Relaxed structures: Ba3BiO

In Ba3BiO, a fraction x of the Bi atoms was replaced by As. Every composition used one cell of 15 atoms with 3 of these sites, and the atoms and the lattice relaxed.

Ba3BiO (R-3m), relaxed in r2SCAN (VASP):
{"group": "R-3m", "cell": {"a": 7.696, "c": 9.434}, "sites": [["Ba", "9e", 0, 0.5, 0], ["Bi", "3a", 0, 0, 0], ["O", "3b", 0, 0, 0.5]]}

Ba3BiO (R-3m), relaxed in PBEsol (VASP):
{"group": "R-3m", "cell": {"a": 7.588, "c": 9.302}, "sites": [["Ba", "9e", 0, 0.5, 0], ["Bi", "3a", 0, 0, 0], ["O", "3b", 0, 0, 0.5]]}

Ba9Bi2AsO3 (P-3m1), relaxed in PBEsol (VASP):
{"group": "P-3m1", "cell": {"a": 7.531, "c": 9.204}, "sites": [["As", "1a", 0, 0, 0], ["Ba", "3e", 0, 0.5, 0], ["Ba", "6i", 0.1645, 0.329, 0.3283], ["Bi", "2d", "1/3", "2/3", 0.6649], ["O", "1b", 0, 0, 0.5], ["O", "2d", "1/3", "2/3", 0.1655]]}

Ba9BiAs2O3 (P-3m1), unstable to distortion according to a learned potential, relaxed in PBEsol (VASP):
{"group": "P-3m1", "cell": {"a": 7.467, "c": 9.121}, "sites": [["As", "2d", "1/3", "2/3", 0.6655], ["Ba", "3e", 0, 0.5, 0], ["Ba", "6i", 0.1689, 0.3377, 0.3384], ["Bi", "1a", 0, 0, 0], ["O", "1b", 0, 0, 0.5], ["O", "2d", "1/3", "2/3", 0.1675]]}

Ba3AsO (Pm-3m), relaxed in r2SCAN (VASP):
{"group": "Pm-3m", "cell": {"a": 5.296}, "sites": [["As", "1a", 0, 0, 0], ["Ba", "3c", 0, 0.5, 0.5], ["O", "1b", 0.5, 0.5, 0.5]]}

Ba3AsO (started in Pm-3m), relaxed in PBEsol (VASP):
{"group": "R-3m", "cell": {"a": 7.394, "c": 9.059}, "sites": [["As", "3a", 0, 0, 0], ["Ba", "9e", 0, 0.5, 0], ["O", "3b", 0, 0, 0.5]]}
